Computed properties of TaVSe5 (Pmm2)

TaVSe5 was modelled from TaVO5 (Pmm2; itself made from Ta2O5 by substitution) by replacing O by Se.

How was it computed?
PBE: plane-wave DFT (Quantum ESPRESSO), gave the structure
HSEsol: hybrid DFT (VASP), at the PBE geometry
PET-MAD-S 1.6: machine-learned potential, relaxed for itself

Computing times, on virtual CPUs of a shared server
Method | k-points | One run
PBE (Quantum ESPRESSO) | 6×2×5 | 7.9 min on 8 CPUs
HSEsol (VASP) | 3×1×3 | not given
PET-MAD-S 1.6 | n/a | under 1 s on 1 CPU
One run is the wall time to compute the 14-atom cell from scratch, at fixed geometry with those k-points, plus any analysis of its bands, orbitals and charges, which differs between methods.

An atom moved by 1.2 Å as the cell relaxed, so its bonds may not be those that it was built with. The cell's proportions changed by 45% as it relaxed.

Where are the atoms?
{"space_group": "Pmm2 (No. 25)", "abc_angstrom": [4.541, 15.196, 7.004], "angles": [90, 90, 90], "sites": [["Se", "2h", 0.5, 0.1749, 0.9282], ["Se", "2g", 0, 0.3137, 0.0988], ["Se", "2g", 0, 0.0973, 0.3453], ["Se", "2h", 0.5, 0.3775, 0.6238], ["Se", "1d", 0.5, 0.5, 0.0982], ["Se", "1a", 0, 0, 0.9175], ["V", "2g", 0, 0.1423, 0.0515], ["Ta", "2h", 0.5, 0.3509, 0.9446]]}

What does the calculation predict?
Property | Method and value
Band gap (eV) | PBE gives 0.22, HSEsol gives 0.86
Formation energy (eV/atom) | PBE gives −0.411
Volume per atom (Å³) | PBE gives 34.52, PET-MAD-S 1.6 gives 31.89
Bulk modulus (GPa) | PET-MAD-S 1.6 gives 14

The PBE gap is so narrow that the bands may be crossed or inverted. PBEsol in the program VASP has no result, as its relaxation didn't settle in 14 steps. Local-orbital PBE in the program CP2K has no result, as its relaxation didn't settle in 14 steps.

What is known of its stability?
At 0 K, PET-MAD-S 1.6 finds no imaginary vibration in a supercell of 56 atoms.